Relaxed structures: TaIrCuAl

In TaIrCuAl, every Ir atom was replaced by Co or Ni. Each began in the structure of TaIrCuAl, and the atoms and the lattice relaxed within its symmetry.

TaIrCuAl (F-43m), relaxed in PBEsol (VASP):
{"group": "F-43m", "cell": {"a": 6.135}, "sites": [["Al", "4b", 0, 0, 0.5], ["Cu", "4d", 0.25, 0.25, 0.75], ["Ir", "4c", 0.25, 0.25, 0.25], ["Ta", "4a", 0, 0, 0]]}

TaIrCuAl (F-43m), relaxed in LDA (ABINIT):
{"group": "F-43m", "cell": {"a": 6.079}, "sites": [["Al", "4b", 0, 0, 0.5], ["Cu", "4d", 0.25, 0.25, 0.75], ["Ir", "4c", 0.25, 0.25, 0.25], ["Ta", "4a", 0, 0, 0]]}

TaIrCuAl (F-43m), relaxed in SCAN (VASP):
{"group": "F-43m", "cell": {"a": 6.103}, "sites": [["Al", "4b", 0, 0, 0.5], ["Cu", "4d", 0.25, 0.25, 0.75], ["Ir", "4c", 0.25, 0.25, 0.25], ["Ta", "4a", 0, 0, 0]]}

TaIrCuAl (F-43m), relaxed in mBEEF (VASP):
{"group": "F-43m", "cell": {"a": 6.103}, "sites": [["Al", "4b", 0, 0, 0.5], ["Cu", "4d", 0.25, 0.25, 0.75], ["Ir", "4c", 0.25, 0.25, 0.25], ["Ta", "4a", 0, 0, 0]]}

TaIrCuAl (F-43m), relaxed in B3PW91 (VASP):
{"group": "F-43m", "cell": {"a": 6.163}, "sites": [["Al", "4b", 0, 0, 0.5], ["Cu", "4d", 0.25, 0.25, 0.75], ["Ir", "4c", 0.25, 0.25, 0.25], ["Ta", "4a", 0, 0, 0]]}

TaCoCuAl (F-43m), relaxed in LDA (ABINIT):
{"group": "F-43m", "cell": {"a": 5.878}, "sites": [["Al", "4b", 0, 0, 0.5], ["Co", "4c", 0.25, 0.25, 0.25], ["Cu", "4d", 0.25, 0.25, 0.75], ["Ta", "4a", 0, 0, 0]]}

TaCoCuAl (F-43m), relaxed in mBEEF (VASP):
{"group": "F-43m", "cell": {"a": 5.918}, "sites": [["Al", "4b", 0, 0, 0.5], ["Co", "4c", 0.25, 0.25, 0.25], ["Cu", "4d", 0.25, 0.25, 0.75], ["Ta", "4a", 0, 0, 0]]}

TaCoCuAl (F-43m), relaxed in B3PW91 (VASP):
{"group": "F-43m", "cell": {"a": 5.96}, "sites": [["Al", "4b", 0, 0, 0.5], ["Co", "4c", 0.25, 0.25, 0.25], ["Cu", "4d", 0.25, 0.25, 0.75], ["Ta", "4a", 0, 0, 0]]}

TaNiCuAl (F-43m), relaxed in PBEsol (VASP):
{"group": "F-43m", "cell": {"a": 5.974}, "sites": [["Al", "4b", 0, 0, 0.5], ["Cu", "4d", 0.25, 0.25, 0.75], ["Ni", "4c", 0.25, 0.25, 0.25], ["Ta", "4a", 0, 0, 0]]}

TaNiCuAl (F-43m), relaxed in LDA (ABINIT):
{"group": "F-43m", "cell": {"a": 5.907}, "sites": [["Al", "4b", 0, 0, 0.5], ["Cu", "4d", 0.25, 0.25, 0.75], ["Ni", "4c", 0.25, 0.25, 0.25], ["Ta", "4a", 0, 0, 0]]}

TaNiCuAl (F-43m), relaxed in SCAN (VASP):
{"group": "F-43m", "cell": {"a": 5.954}, "sites": [["Al", "4b", 0, 0, 0.5], ["Cu", "4d", 0.25, 0.25, 0.75], ["Ni", "4c", 0.25, 0.25, 0.25], ["Ta", "4a", 0, 0, 0]]}

TaNiCuAl (F-43m), relaxed in mBEEF (VASP):
{"group": "F-43m", "cell": {"a": 5.953}, "sites": [["Al", "4b", 0, 0, 0.5], ["Cu", "4d", 0.25, 0.25, 0.75], ["Ni", "4c", 0.25, 0.25, 0.25], ["Ta", "4a", 0, 0, 0]]}

TaNiCuAl (F-43m), held on the lattice of TaIrCuAl, spin-polarized, relaxed in r2SCAN (VASP):
{"group": "F-43m", "cell": {"a": 6.157}, "sites": [["Al", "4b", 0, 0, 0.5], ["Cu", "4d", 0.25, 0.25, 0.75], ["Ni", "4c", 0.25, 0.25, 0.25], ["Ta", "4a", 0, 0, 0]]}

TaNiCuAl (F-43m), held on the lattice of TaIrCuAl, spin-polarized, relaxed in PBEsol (VASP):
{"group": "F-43m", "cell": {"a": 6.135}, "sites": [["Al", "4b", 0, 0, 0.5], ["Cu", "4d", 0.25, 0.25, 0.75], ["Ni", "4c", 0.25, 0.25, 0.25], ["Ta", "4a", 0, 0, 0]]}

TaNiCuAl (F-43m), held on the lattice of TaIrCuAl, spin-polarized, relaxed in LDA (ABINIT):
{"group": "F-43m", "cell": {"a": 6.079}, "sites": [["Al", "4b", 0, 0, 0.5], ["Cu", "4d", 0.25, 0.25, 0.75], ["Ni", "4c", 0.25, 0.25, 0.25], ["Ta", "4a", 0, 0, 0]]}

TaNiCuAl (F-43m), held on the lattice of TaIrCuAl, spin-polarized, relaxed in mBEEF (VASP):
{"group": "F-43m", "cell": {"a": 6.103}, "sites": [["Al", "4b", 0, 0, 0.5], ["Cu", "4d", 0.25, 0.25, 0.75], ["Ni", "4c", 0.25, 0.25, 0.25], ["Ta", "4a", 0, 0, 0]]}
